Crystal record: Mg2CdHgSeTe3 (Pm)

This crystal was modelled from Mg2Cd2SeTe3 (Pm; itself made from CdTe by substitution) by replacing 50% of the Cd by Hg in an ordered pattern.

VASP relaxed the cell in r2SCAN, with PBE PAW potentials (Mg, Se, Cd, Te, Hg), a 450 eV cutoff, Gaussian smearing of 0.02 eV. A copy was also relaxed with the hybrid HSE06 (VASP) and PBEsol (GPAW).

Computing times, on virtual CPUs of a shared Intel Xeon server
Method | k-points | One run
r2SCAN (VASP) | 3×5×3 | not given
r2SCAN (GPAW) | 3×5×3 | 3.8 min on 4 CPUs
PBEsol (GPAW) | 3×5×3 | 2 min on 2 CPUs
DD-PBE0 (VASP) | 2×3×2 | not given
HSE06 (VASP) | 2×4×2 | not given
One run is the wall time to compute the 8-atom cell from scratch, at fixed geometry with those k-points, plus any analysis of its bands, orbitals and charges, which differs between methods. One run of DD-PBE0 (VASP) leaves out the run for its permittivity. Semilocal runs correct the energies, forces and stresses of HSE06 (VASP) for a coarse k-mesh, and a single run's time leaves them out.

Spin-orbit coupling is left out of the properties listed below, though the crystal holds Hg and Te. The HSE06 k-mesh is coarse, which can put its gap about 0.05 eV off.

data_Mg2CdHgSeTe3
_symmetry_space_group_name_H-M 'Pm'
_symmetry_Int_Tables_number 6
_cell_length_a 7.403
_cell_length_b 4.531
_cell_length_c 7.811
_cell_angle_alpha 90
_cell_angle_beta 90.19
_cell_angle_gamma 90
loop_
_atom_site_label
_atom_site_fract_x
_atom_site_fract_y
_atom_site_fract_z
Mg1 0.4868 0.5 0.3144
Mg2 0.998 0.5 0.6677
Se1 0.3861 0 0.1741
Hg1 0.0182 0 0.1709
Cd1 0.4934 0 0.8456
Te1 0.8681 0.5 0.3344
Te2 0.3725 0.5 0.6592
Te3 0.877 0 0.8337

At 0 K, PBEsol finds no imaginary vibration at the zone centre.

Property | r2SCAN | HSE06 | PBEsol
Band gap (eV) | 1.40 | 1.77 | 0.99
Formation energy (eV/atom) | −0.761 | −0.774 | −0.591
Volume per atom (Å³) | 32.75 | 32.72 | 32.06
Bulk modulus (GPa) | 41 | n/a | 41
Harmonic-mean electron mass (m_e) | 0.142 | 0.140 | 0.106
Harmonic-mean hole mass (m_e) | 0.40 | 0.39 | 0.30

In r2SCAN the gap is direct; the valence edge is mainly Te p; the conduction edge is mainly Hg s and Te s. LAK in the program VASP has no result, as its relaxation didn't settle in 14 steps.